Relaxed structures: HfZr4Co5

In HfZr4Co5, one Zr atom in 16 (site 1 of 2) was replaced by Sc or Y. All runs used one cell of 40 atoms, in which the atoms and the lattice relaxed.

Sc substituting for Zr (site 1 of 2) in HfZr4Co5 (P4/mmm), 1 in 16, spin-polarized, relaxed in PBEsol:
{"group": "I4mm", "cell": {"a": 6.282, "c": 31.256}, "sites": [["Co", "8c", 0.2481, 0.2481, 0.5486], ["Co", "8c", 0.2484, 0.2484, 0.6495], ["Co", "8c", 0.2493, 0.2493, 0.9515], ["Co", "8c", 0.2494, 0.2494, 0.2498], ["Co", "8c", 0.25, 0.25, 0.8506], ["Hf", "2a", 0, 0, 0.0008], ["Hf", "2a", 0, 0, 0.4997], ["Hf", "4b", 0, 0.5, 0.0001], ["Sc", "2a", 0, 0, 0.0995], ["Zr", "2a", 0, 0, 0.1991], ["Zr", "2a", 0, 0, 0.3], ["Zr", "2a", 0, 0, 0.4003], ["Zr", "2a", 0, 0, 0.5996], ["Zr", "2a", 0, 0, 0.7002], ["Zr", "2a", 0, 0, 0.8004], ["Zr", "2a", 0, 0, 0.9007], ["Zr", "4b", 0, 0.5, 0.0995], ["Zr", "4b", 0, 0.5, 0.1998], ["Zr", "4b", 0, 0.5, 0.3002], ["Zr", "4b", 0, 0.5, 0.4005]]}

Sc substituting for Zr (site 1 of 2) in HfZr4Co5 (P4/mmm), 1 in 16, spin-polarized, relaxed in r2SCAN (doubtful):
{"group": "I4mm", "cell": {"a": 6.386, "c": 32.087}, "sites": [["Co", "8c", 0.2482, 0.2482, 0.5485], ["Co", "8c", 0.2483, 0.2483, 0.6497], ["Co", "8c", 0.2495, 0.2495, 0.9515], ["Co", "8c", 0.2497, 0.2497, 0.2498], ["Co", "8c", 0.25, 0.25, 0.3505], ["Hf", "2a", 0, 0, 0.0009], ["Hf", "2a", 0, 0, 0.5], ["Hf", "4b", 0, 0.5, 0.0002], ["Sc", "2a", 0, 0, 0.0993], ["Zr", "2a", 0, 0, 0.1988], ["Zr", "2a", 0, 0, 0.3], ["Zr", "2a", 0, 0, 0.4006], ["Zr", "2a", 0, 0, 0.5994], ["Zr", "2a", 0, 0, 0.6998], ["Zr", "2a", 0, 0, 0.8003], ["Zr", "2a", 0, 0, 0.9009], ["Zr", "4b", 0, 0.5, 0.0993], ["Zr", "4b", 0, 0.5, 0.1996], ["Zr", "4b", 0, 0.5, 0.3002], ["Zr", "4b", 0, 0.5, 0.4007]]}

Y substituting for Zr (site 1 of 2) in HfZr4Co5 (P4/mmm), 1 in 16, spin-polarized, relaxed in PBEsol:
{"group": "I4mm", "cell": {"a": 6.301, "c": 31.351}, "sites": [["Co", "8c", 0.2416, 0.2416, 0.6514], ["Co", "8c", 0.2428, 0.2428, 0.5468], ["Co", "8c", 0.2484, 0.2484, 0.9506], ["Co", "8c", 0.2487, 0.2487, 0.2506], ["Co", "8c", 0.2499, 0.2499, 0.8506], ["Hf", "2a", 0, 0, 0.4986], ["Hf", "2a", 0, 0, 0.9992], ["Hf", "4b", 0, 0.5, 0.4995], ["Y", "2a", 0, 0, 0.0998], ["Zr", "2a", 0, 0, 0.2008], ["Zr", "2a", 0, 0, 0.3005], ["Zr", "2a", 0, 0, 0.3999], ["Zr", "2a", 0, 0, 0.5993], ["Zr", "2a", 0, 0, 0.7011], ["Zr", "2a", 0, 0, 0.8007], ["Zr", "2a", 0, 0, 0.9001], ["Zr", "4b", 0, 0.5, 0.0995], ["Zr", "4b", 0, 0.5, 0.2003], ["Zr", "4b", 0, 0.5, 0.3004], ["Zr", "4b", 0, 0.5, 0.4002]]}

Y substituting for Zr (site 1 of 2) in HfZr4Co5 (P4/mmm), 1 in 16, spin-polarized, relaxed in r2SCAN (doubtful):
{"group": "I4mm", "cell": {"a": 6.409, "c": 32.188}, "sites": [["Co", "8c", 0.243, 0.243, 0.6513], ["Co", "8c", 0.2438, 0.2438, 0.547], ["Co", "8c", 0.2492, 0.2492, 0.9508], ["Co", "8c", 0.2493, 0.2493, 0.2504], ["Co", "8c", 0.25, 0.25, 0.3505], ["Hf", "2a", 0, 0, 0.4991], ["Hf", "2a", 0, 0, 0.9994], ["Hf", "4b", 0, 0.5, 0.4997], ["Y", "2a", 0, 0, 0.0995], ["Zr", "2a", 0, 0, 0.2004], ["Zr", "2a", 0, 0, 0.3004], ["Zr", "2a", 0, 0, 0.4003], ["Zr", "2a", 0, 0, 0.5992], ["Zr", "2a", 0, 0, 0.7007], ["Zr", "2a", 0, 0, 0.8005], ["Zr", "2a", 0, 0, 0.9004], ["Zr", "4b", 0, 0.5, 0.0993], ["Zr", "4b", 0, 0.5, 0.2001], ["Zr", "4b", 0, 0.5, 0.3004], ["Zr", "4b", 0, 0.5, 0.4005]]}
